KAgGaBO4 (I-4)

KAgGaBO4 was built from Ag2GaBO4 (I-4) by replacing 50% of the Ag by Na in an ordered pattern, then replacing Na by K.

How was it computed?
The geometry is from r2SCAN (VASP, 520 eV cutoff) under symmetry constraints. Single-point runs followed with the hybrid HSE06 (VASP). Values from PBEsol (VASP) follow a separate relaxation.

Computing times, on virtual CPUs of a shared Intel Xeon server
Method | k-points | One run
r2SCAN (VASP) | 10×10×10 | 3 min on 8 CPUs
PBEsol (VASP) | 10×10×10 | 3.9 min on 1 CPU
HSE06 (VASP) | 6×6×6 | 53 min on 16 CPUs
RPA@r2SCAN (VASP) | n/a | 32 min on 16 CPUs
One run is the wall time to compute the 8-atom cell from scratch, at fixed geometry with those k-points, plus any analysis of its bands, orbitals and charges, which differs between methods. The RPA's time for a cell covers about twenty starts of its program, on the primitive cell and several k-meshes, which count as one run.

A machine-learned potential finds that this structure, once disturbed, distorts and gains at least 11 meV per atom.

What does the calculation predict?
Property | Method and value
Band gap (eV) | r2SCAN gives 2.11, HSE06 gives 3.30, PBEsol gives 1.55
Formation energy (eV/atom) | r2SCAN gives −1.791, PBEsol gives −1.663
Volume per atom (Å³) | r2SCAN gives 12.01, PBEsol gives 11.89
Harmonic-mean electron mass (m_e) | r2SCAN gives 0.370, PBEsol gives 0.346
Harmonic-mean hole mass (m_e) | r2SCAN gives 1.82

In r2SCAN the gap is indirect; the valence edge is mainly O p and Ag d; the conduction edge is mainly Ag s and O s.

What is known of its stability?
At 0 K, the machine-learned potential SevenNet-l3i5 finds it unstable, with imaginary vibration in a supercell of 64 atoms (down to 76i cm⁻¹). The RPA's numerical error is about 5 meV per atom in a crystal with a clear gap and 15 in one without, or at times three times that, so it doesn't resolve smaller differences. In RPA@r2SCAN (VASP), at the r2SCAN geometry, this crystal's formation energy from the elements is −1.807 eV/atom.

Where are the atoms?
The crystal is tetragonal (I-4). Its primitive cell in fractional coordinates:
a, b, c = 5.2, 5.2, 5.2 Å; α, β, γ = 122.06°, 122.06°, 86.48°
B 0.75 0.25 0.5
O 0.5339 0.9186 0.1653
O 0.0814 0.2467 0.6153
O 0.7533 0.3686 0.8347
O 0.6314 0.4661 0.3847
Ga 0.5 0.5 0
K 0 0 0
Ag 0.25 0.75 0.5